Relaxed structures: In3GaSe3S

Shear strain was applied to In3GaSe3S between [1-100] and [0001]. The strain is the decrease of the right angle between them, in hundredths of a radian. Indices refer to the conventional cell of the ordered crystal (P3m1). Only the atoms relaxed in the strained cells.

In3GaSe3S (P3m1), +2.25% shear strain between [1-100] and [0001], relaxed in r2SCAN+D3(BJ) (VASP):
{"group": "Cm", "cell": {"a": 6.776, "b": 3.912, "c": 16.557, "beta": 91.29}, "sites": [["Ga", "2a", 0.1653, 0.5, 0.9133], ["In", "2a", 0.0024, 0, 0.591], ["In", "2a", 0.1689, 0.5, 0.0712], ["In", "2a", 0.4967, 0.5, 0.4227], ["S", "2a", 0.1727, 0.5, 0.6603], ["Se", "2a", 0.1593, 0.5, 0.3428], ["Se", "2a", 0.3282, 0, 0.8475], ["Se", "2a", 0.3398, 0, 0.1512]]}

In3GaSe3S (P3m1), +2.25% shear strain between [1-100] and [0001], relaxed in PBE+D3(BJ) (VASP):
{"group": "Cm", "cell": {"a": 6.8, "b": 3.926, "c": 16.329, "beta": 91.29}, "sites": [["Ga", "2a", 0.1637, 0.5, 0.9124], ["In", "2a", 0.0038, 0, 0.5919], ["In", "2a", 0.1678, 0.5, 0.0731], ["In", "2a", 0.4981, 0.5, 0.4209], ["S", "2a", 0.1739, 0.5, 0.6631], ["Se", "2a", 0.1607, 0.5, 0.3386], ["Se", "2a", 0.3267, 0, 0.8442], ["Se", "2a", 0.3387, 0, 0.1557]]}

In3GaSe3S (P3m1), +4.5% shear strain between [1-100] and [0001], relaxed in r2SCAN+D3(BJ) (VASP):
{"group": "Cm", "cell": {"a": 6.778, "b": 3.912, "c": 16.56, "beta": 92.58}, "sites": [["Ga", "2a", 0.1522, 0.5, 0.9143], ["In", "2a", 0.0019, 0, 0.4218], ["In", "2a", 0.0151, 0, 0.5901], ["In", "2a", 0.1641, 0.5, 0.072], ["S", "2a", 0.1888, 0.5, 0.6594], ["Se", "2a", 0.1603, 0.5, 0.342], ["Se", "2a", 0.3117, 0, 0.8484], ["Se", "2a", 0.3393, 0, 0.152]]}

In3GaSe3S (P3m1), +4.5% shear strain between [1-100] and [0001], relaxed in PBE+D3(BJ) (VASP):
{"group": "Cm", "cell": {"a": 6.801, "b": 3.926, "c": 16.332, "beta": 92.58}, "sites": [["Ga", "2a", 0.1566, 0.5, 0.9126], ["In", "2a", 0.0002, 0, 0.4207], ["In", "2a", 0.0108, 0, 0.5917], ["In", "2a", 0.1658, 0.5, 0.0733], ["S", "2a", 0.1845, 0.5, 0.6628], ["Se", "2a", 0.1586, 0.5, 0.3384], ["Se", "2a", 0.3159, 0, 0.8445], ["Se", "2a", 0.341, 0, 0.1559]]}

In3GaSe3S (P3m1), +6.75% shear strain between [1-100] and [0001], relaxed in r2SCAN+D3(BJ) (VASP):
{"group": "Cm", "cell": {"a": 6.78, "b": 3.912, "c": 16.565, "beta": 93.87}, "sites": [["Ga", "2a", 0.1237, 0.5, 0.9152], ["In", "2a", 0.0184, 0, 0.4208], ["In", "2a", 0.0455, 0, 0.589], ["In", "2a", 0.1458, 0.5, 0.0731], ["S", "2a", 0.2231, 0.5, 0.6583], ["Se", "2a", 0.1722, 0.5, 0.341], ["Se", "2a", 0.279, 0, 0.8494], ["Se", "2a", 0.3256, 0, 0.1532]]}

In3GaSe3S (P3m1), +6.75% shear strain between [1-100] and [0001], relaxed in PBE+D3(BJ) (VASP):
{"group": "Cm", "cell": {"a": 6.803, "b": 3.926, "c": 16.337, "beta": 93.87}, "sites": [["Ga", "2a", 0.1311, 0.5, 0.914], ["In", "2a", 0.0145, 0, 0.4194], ["In", "2a", 0.0375, 0, 0.5904], ["In", "2a", 0.1504, 0.5, 0.0746], ["S", "2a", 0.2151, 0.5, 0.6615], ["Se", "2a", 0.1684, 0.5, 0.3372], ["Se", "2a", 0.2863, 0, 0.8459], ["Se", "2a", 0.3302, 0, 0.1571]]}
